Crystal record: AlIn2B2As5 (Cm)

This crystal was derived from Ga3B2As5 (Imm2; itself made from GaAs by substitution) by replacing Ga by Al, then replacing 66.7% of the Al by In in an ordered pattern.

Method
Structure relaxed by r2SCAN in our DFT code. Also run on that structure: G0W0@HSE06 (VASP). Relaxed separately: PBEsol (our DFT code).

Computing times, on virtual CPUs of a shared AMD EPYC server
Method | k-points | One run
r2SCAN (our DFT code) | 7×7×7 | 2.5 min on 2 CPUs
PBEsol (our DFT code) | 7×7×7 | 2.3 min on 1 CPU
HSE06 (our DFT code) | 4×4×4 | 84 s on 2 CPUs
G0W0@HSE06 (VASP) | 3×3×3 | not given
evGW0@PBEsol (VASP) | 3×3×3 | not given
One run is the wall time to compute the 10-atom cell from scratch, at fixed geometry with those k-points, plus any analysis of its bands, orbitals and charges, which differs between methods. Semilocal runs correct the energies, forces and stresses of HSE06 (our DFT code) for a coarse k-mesh, and a single run's time leaves them out.

The G0W0@HSE06 gap is rough, as its basis and k-mesh aren't fully converged.

Structure
data_AlIn2B2As5
_symmetry_space_group_name_H-M 'Cm'
_symmetry_Int_Tables_number 8
_cell_length_a 19.906
_cell_length_b 3.813
_cell_length_c 5.676
_cell_angle_alpha 90
_cell_angle_beta 106.53
_cell_angle_gamma 90
loop_
_atom_site_label
_atom_site_fract_x
_atom_site_fract_y
_atom_site_fract_z
B1 0.4058 0 0.4047
B2 0.5949 0 0.5882
Al1 0.198 0 0.1965
In1 0.7975 0 0.7956
In2 0.0037 0 0.0037
As1 0.6798 0 0.4378
As2 0.3129 0 0.116
As3 0.901 0 0.5991
As4 0.4998 0 0.3082
As5 0.1067 0 0.8001

Properties
Method | Band gap (eV) | Formation energy (eV/atom) | Volume per atom (Å³) | Bulk modulus (GPa)
r2SCAN | 0.51 | −0.117 | 20.65 | n/a
G0W0@HSE06 | 1.08 | n/a | n/a | n/a
PBEsol | 0.20 | 0.007 | 20.36 | 80

In r2SCAN the gap is nearly direct; the valence edge is mainly As p. The self-consistent evGW0@PBEsol in the program VASP gives a band gap of 0.81 eV.

Stability
At 0 K, r2SCAN finds no imaginary vibration at the zone centre.